Relaxed structures: GeSc2Se2Te2

Biaxial strain was applied to GeSc2Se2Te2 in the (0001) plane. Positive strain is tensile. Indices refer to the conventional cell of the ordered crystal (R3m). The atoms and the rest of the lattice relaxed, so that the only stress is the imposed one.

GeSc2Se2Te2 (R3m), +1% biaxial strain in the (0001) plane, relaxed in rVV10:
{"group": "R3m", "cell": {"a": 4.031, "c": 41.117}, "sites": [["Ge", "3a", 0, 0, 0.5686], ["Sc", "3a", 0, 0, 0.0071], ["Sc", "3a", 0, 0, 0.4238], ["Se", "3a", 0, 0, 0.1219], ["Se", "3a", 0, 0, 0.7143], ["Te", "3a", 0, 0, 0.2996], ["Te", "3a", 0, 0, 0.8646]]}

GeSc2Se2Te2 (R3m), +2% biaxial strain in the (0001) plane, relaxed in rVV10:
{"group": "R3m", "cell": {"a": 4.071, "c": 40.813}, "sites": [["Ge", "3a", 0, 0, 0.5686], ["Sc", "3a", 0, 0, 0.0071], ["Sc", "3a", 0, 0, 0.4239], ["Se", "3a", 0, 0, 0.1217], ["Se", "3a", 0, 0, 0.7143], ["Te", "3a", 0, 0, 0.2997], ["Te", "3a", 0, 0, 0.8647]]}

GeSc2Se2Te2 (R3m), +3% biaxial strain in the (0001) plane, relaxed in rVV10:
{"group": "R3m", "cell": {"a": 4.111, "c": 40.506}, "sites": [["Ge", "3a", 0, 0, 0.5686], ["Sc", "3a", 0, 0, 0.0071], ["Sc", "3a", 0, 0, 0.4241], ["Se", "3a", 0, 0, 0.1214], ["Se", "3a", 0, 0, 0.7142], ["Te", "3a", 0, 0, 0.2998], ["Te", "3a", 0, 0, 0.8648]]}

GeSc2Se2Te2 (R3m), +3% biaxial strain in the (0001) plane, other dimensions held, relaxed in rVV10:
{"group": "R3m", "cell": {"a": 4.111, "c": 41.421}, "sites": [["Ge", "3a", 0, 0, 0.5687], ["Sc", "3a", 0, 0, 0.0073], ["Sc", "3a", 0, 0, 0.4235], ["Se", "3a", 0, 0, 0.1201], ["Se", "3a", 0, 0, 0.7141], ["Te", "3a", 0, 0, 0.3009], ["Te", "3a", 0, 0, 0.8655]]}
